Relaxed structures: Zr4AlN2

The amount of P in Zr4AlN2 was varied, by putting it in place of one N atom in cells of 28 and 14 atoms. In each cell the atoms and the lattice relaxed.

Zr4AlN2 (Cmcm), relaxed in PBEsol:
{"group": "Cmcm", "cell": {"a": 3.342, "b": 11.152, "c": 11.631}, "sites": [["Al", "4c", 0, 0.1101, 0.75], ["N", "8f", 0, 0.3672, 0.561], ["Zr", "4a", 0, 0, 0], ["Zr", "4c", 0, 0.4172, 0.75], ["Zr", "8f", 0, 0.2605, 0.1035]]}

Zr4AlN2 (Cmcm), relaxed in r2SCAN+D3(BJ):
{"group": "Cmcm", "cell": {"a": 3.356, "b": 11.206, "c": 11.649}, "sites": [["Al", "4c", 0, 0.1092, 0.25], ["N", "8f", 0, 0.3671, 0.061], ["Zr", "4a", 0, 0, 0], ["Zr", "4c", 0, 0.4178, 0.25], ["Zr", "8f", 0, 0.2617, 0.6043]]}

Zr4AlN2 (Cmcm), relaxed in HISS:
{"group": "Cmcm", "cell": {"a": 3.349, "b": 11.209, "c": 11.628}, "sites": [["Al", "4c", 0, 0.1089, 0.75], ["N", "8f", 0, 0.3668, 0.561], ["Zr", "4a", 0, 0, 0], ["Zr", "4c", 0, 0.4172, 0.75], ["Zr", "8f", 0, 0.2622, 0.104]]}

P substituting for N in Zr4AlN2 (Cmcm), 12.5% P, relaxed in r2SCAN:
28
Lattice="-1.7077 5.6653 -0.0272 6.8338 0.0009 -0.0033 -3.4112 0.0578 -11.8555" pbc="T T T"
N -0.002 4.19 -11.168
P -3.402 4.301 -11.112
Zr -1.607 2.644 -10.642
Zr 1.616 2.684 -10.635
Al 3.387 1.31 -8.892
Zr 0.007 4.749 -8.872
Al 0.035 1.26 -8.839
Zr -3.424 4.809 -8.667
Zr -1.701 2.7 -7.142
Zr 1.706 2.73 -7.13
N -0.002 4.176 -6.656
N 3.425 4.156 -6.581
Zr -1.688 5.681 -5.925
Zr 1.694 5.683 -5.922
N -1.706 1.538 -5.201
N 1.712 1.534 -5.201
Zr 0.003 2.983 -4.711
Zr 3.419 2.972 -4.702
Zr 1.719 0.935 -3.012
Zr 5.122 0.95 -3.03
Al -1.715 4.458 -3.007
Al 1.721 4.457 -3.018
Zr 0.008 2.919 -1.372
Zr 3.416 2.989 -1.302
N 1.724 1.577 -0.796
N 5.12 1.57 -0.789
Zr 3.539 0.061 -0.12
Zr 6.713 0.065 -0.105

P substituting for N in Zr4AlN2 (Cmcm), 12.5% P, relaxed in PBEsol:
28
Lattice="-1.6925 5.6115 -0.0342 6.7729 0.0009 -0.0029 -3.3814 0.0721 -11.7908" pbc="T T T"
N -0.002 4.175 -11.112
P -3.372 4.282 -11.048
Zr -1.589 2.641 -10.595
Zr 1.598 2.678 -10.589
Al 3.359 1.321 -8.858
Al 0.032 1.265 -8.799
Zr 0.008 4.709 -8.831
Zr -3.396 4.769 -8.618
Zr -1.688 2.693 -7.1
Zr 1.691 2.72 -7.088
N -0.002 4.143 -6.625
N 3.393 4.123 -6.545
Zr -1.674 5.631 -5.897
Zr 1.679 5.634 -5.894
N -1.691 1.523 -5.178
N 1.695 1.521 -5.175
Zr 0.002 2.947 -4.696
Zr 3.389 2.934 -4.684
Zr 1.703 0.934 -2.994
Zr 5.076 0.95 -3.013
Al -1.699 4.412 -2.994
Al 1.705 4.409 -3.005
Zr 0.009 2.889 -1.36
Zr 3.385 2.959 -1.29
N 1.707 1.551 -0.794
N 5.074 1.557 -0.793
Zr 3.506 0.067 -0.122
Zr 6.654 0.074 -0.104

P substituting for N in Zr4AlN2 (Cmcm), 12.5% P, relaxed in r2SCAN+D3(BJ):
28
Lattice="-1.6993 5.641 -0.0279 6.7998 0.0008 -0.0034 -3.3941 0.0594 -11.808" pbc="T T T"
N -0.002 4.176 -11.123
P -3.384 4.283 -11.066
Zr -1.6 2.628 -10.596
Zr 1.609 2.671 -10.59
Al 3.369 1.304 -8.858
Al 0.036 1.254 -8.804
Zr 0.007 4.731 -8.841
Zr -3.407 4.793 -8.635
Zr -1.694 2.687 -7.118
Zr 1.698 2.717 -7.105
N 3.407 4.142 -6.554
N -0.003 4.161 -6.63
Zr -1.681 5.657 -5.903
Zr 1.686 5.66 -5.9
N -1.698 1.53 -5.182
N 1.703 1.526 -5.181
Zr 0.003 2.974 -4.689
Zr 3.402 2.962 -4.68
Zr 1.71 0.929 -2.999
Zr 5.096 0.945 -3.017
Al -1.707 4.442 -2.995
Al 1.714 4.44 -3.006
Zr 0.009 2.912 -1.37
Zr 3.398 2.98 -1.299
N 1.715 1.565 -0.792
N 5.094 1.564 -0.787
Zr 3.52 0.06 -0.12
Zr 6.683 0.066 -0.105

P substituting for N in Zr4AlN2 (Cmcm), 12.5% P, relaxed in HISS:
28
Lattice="-1.6947 5.6397 -0.0268 6.7818 0.0009 -0.0036 -3.3848 0.0572 -11.7966" pbc="T T T"
N -0.002 4.162 -11.113
P -3.374 4.283 -11.054
Zr -1.599 2.624 -10.59
Zr 1.609 2.668 -10.582
Al 0.034 1.25 -8.801
Al 3.362 1.296 -8.847
Zr 0.005 4.718 -8.823
Zr -3.396 4.775 -8.623
Zr -1.688 2.671 -7.104
Zr 1.693 2.7 -7.092
N -0.002 4.156 -6.619
N 3.398 4.138 -6.548
Zr -1.677 5.655 -5.898
Zr 1.682 5.656 -5.895
N -1.693 1.53 -5.173
N 1.699 1.526 -5.175
Zr 0.004 2.985 -4.688
Zr 3.392 2.974 -4.68
Zr 1.705 0.937 -3
Zr 5.084 0.952 -3.017
Al -1.701 4.442 -2.992
Al 1.709 4.442 -3.003
Zr 0.008 2.92 -1.363
Zr 3.39 2.983 -1.296
N 1.713 1.577 -0.795
N 5.08 1.568 -0.784
Zr 3.511 0.06 -0.12
Zr 6.666 0.064 -0.106

P substituting for N in Zr4AlN2 (Cmcm), 12.5% P, relaxed in HSE06:
28
Lattice="-1.698 5.6429 -0.0301 6.7949 0.0009 -0.0034 -3.3915 0.0639 -11.8223" pbc="T T T"
N -0.002 4.177 -11.139
P -3.382 4.295 -11.079
Zr -1.599 2.641 -10.619
Zr 1.608 2.681 -10.611
Al 3.37 1.309 -8.872
Al 0.033 1.26 -8.822
Zr 0.007 4.728 -8.844
Zr -3.404 4.784 -8.641
Zr -1.692 2.688 -7.118
Zr 1.696 2.716 -7.107
N 3.405 4.14 -6.565
N -0.002 4.159 -6.639
Zr -1.679 5.66 -5.911
Zr 1.685 5.662 -5.908
N -1.696 1.534 -5.186
N 1.702 1.531 -5.186
Zr 0.003 2.976 -4.704
Zr 3.399 2.965 -4.696
Zr 1.708 0.938 -3.005
Zr 5.094 0.953 -3.024
Al -1.705 4.441 -3
Al 1.711 4.44 -3.011
Zr 0.008 2.914 -1.365
Zr 3.396 2.979 -1.297
N 1.715 1.575 -0.798
N 5.09 1.568 -0.79
Zr 3.519 0.062 -0.12
Zr 6.676 0.068 -0.105

P substituting for N in Zr4AlN2 (Cmcm), 25% P, relaxed in r2SCAN:
14
Lattice="3.4259 0 0 1.7129 5.6981 -0.0716 0 -0.149 12.1365" pbc="T T T"
P 3.426 4.292 0.753
Zr 1.713 2.489 1.204
Al 3.426 1.21 3.094
Zr 3.426 4.687 3.296
Zr 1.713 2.59 4.87
N 3.426 4.056 5.403
Zr 1.713 5.598 6.072
N 1.713 1.435 6.814
Zr 3.426 2.878 7.3
Zr 1.713 0.841 8.992
Al 1.713 4.373 8.992
Zr 3.426 2.862 10.684
N 1.713 1.473 11.246
Zr 3.426 -0.014 11.804

P substituting for N in Zr4AlN2 (Cmcm), 25% P, relaxed in PBEsol:
14
Lattice="3.3927 0 0 1.6963 5.6313 -0.1022 0 -0.2129 12.0952" pbc="T T T"
P 3.393 4.28 0.743
Zr 1.696 2.479 1.173
Al 3.393 1.178 3.026
Zr 3.393 4.593 3.284
Zr 1.696 2.515 4.844
N 3.393 3.952 5.371
Zr 1.696 5.475 6.038
N 1.696 1.36 6.78
Zr 3.393 2.777 7.253
Al 1.696 4.265 8.938
Zr 1.696 0.793 8.96
Zr 3.393 2.788 10.645
N 1.696 1.413 11.187
Zr 3.393 -0.047 11.757

P substituting for N in Zr4AlN2 (Cmcm), 25% P, relaxed in r2SCAN+D3(BJ):
14
Lattice="3.4097 0 0 1.7048 5.6718 -0.0745 0 -0.155 12.0855" pbc="T T T"
P 3.41 4.274 0.75
Zr 1.705 2.477 1.204
Al 3.41 1.198 3.074
Zr 3.41 4.665 3.277
Zr 1.705 2.571 4.842
N 3.41 4.033 5.379
Zr 1.705 5.566 6.043
N 1.705 1.42 6.782
Zr 3.41 2.861 7.271
Zr 1.705 0.831 8.956
Al 1.705 4.349 8.951
Zr 3.41 2.849 10.636
N 1.705 1.462 11.198
Zr 3.41 -0.017 11.757

P substituting for N in Zr4AlN2 (Cmcm), 25% P, relaxed in HISS:
14
Lattice="3.3973 0 0 1.6986 5.6825 -0.0796 0 -0.1664 12.0646" pbc="T T T"
P 3.397 4.282 0.742
Zr 1.699 2.486 1.2
Al 3.397 1.184 3.057
Zr 3.397 4.651 3.274
Zr 1.699 2.549 4.833
N 3.397 4.026 5.365
Zr 1.699 5.57 6.021
N 1.699 1.42 6.772
Zr 3.397 2.874 7.249
Zr 1.699 0.834 8.935
Al 1.699 4.356 8.935
Zr 3.397 2.855 10.617
N 1.699 1.461 11.181
Zr 3.397 -0.019 11.746

P substituting for N in Zr4AlN2 (Cmcm), 25% P, relaxed in HSE06:
14
Lattice="3.4055 0 0 1.7027 5.6788 -0.084 0 -0.1754 12.0977" pbc="T T T"
P 3.405 4.289 0.745
Zr 1.703 2.49 1.193
Al 3.405 1.19 3.058
Zr 3.405 4.647 3.286
Zr 1.703 2.553 4.85
N 3.405 4.015 5.377
Zr 1.703 5.559 6.041
N 1.703 1.411 6.79
Zr 3.405 2.85 7.264
Zr 1.703 0.826 8.96
Al 1.703 4.339 8.956
Zr 3.405 2.839 10.649
N 1.703 1.453 11.204
Zr 3.405 -0.024 11.773
